Relaxed structures: WO3

In WO3, one W atom in 8 was replaced by Na or Ag. All runs used one cell of 32 atoms, in which the atoms and the lattice relaxed.

WO3 (Pm-3m), relaxed in MS2 (VASP):
{"group": "Pm-3m", "cell": {"a": 3.803}, "sites": [["O", "3d", 0, 0, 0.5], ["W", "1a", 0, 0, 0]]}

WO3 (Pm-3m), relaxed in MS1 (VASP):
{"group": "Pm-3m", "cell": {"a": 3.814}, "sites": [["O", "3d", 0, 0, 0.5], ["W", "1a", 0, 0, 0]]}

Ag substituting for W in WO3 (Pm-3m), 1 in 8, relaxed in r2SCAN (VASP):
{"group": "Pm-3m", "cell": {"a": 7.642}, "sites": [["Ag", "1a", 0, 0, 0], ["O", "6e", 0, 0, 0.2593], ["O", "6f", 0.2509, 0.5, 0.5], ["O", "12h", 0, 0.2522, 0.5], ["W", "1b", 0.5, 0.5, 0.5], ["W", "3c", 0, 0.5, 0.5], ["W", "3d", 0, 0, 0.5]]}

Ag substituting for W in WO3 (Pm-3m), 1 in 8, relaxed in MS2 (VASP):
{"group": "Pm-3m", "cell": {"a": 7.632}, "sites": [["Ag", "1a", 0, 0, 0], ["O", "6e", 0, 0, 0.259], ["O", "6f", 0.2509, 0.5, 0.5], ["O", "12h", 0, 0.2521, 0.5], ["W", "1b", 0.5, 0.5, 0.5], ["W", "3c", 0, 0.5, 0.5], ["W", "3d", 0, 0, 0.5]]}

Ag substituting for W in WO3 (Pm-3m), 1 in 8, relaxed in MS1 (VASP):
{"group": "Pm-3m", "cell": {"a": 7.655}, "sites": [["Ag", "1a", 0, 0, 0], ["O", "6e", 0, 0, 0.2594], ["O", "6f", 0.2509, 0.5, 0.5], ["O", "12h", 0, 0.2523, 0.5], ["W", "1b", 0.5, 0.5, 0.5], ["W", "3c", 0, 0.5, 0.5], ["W", "3d", 0, 0, 0.5]]}
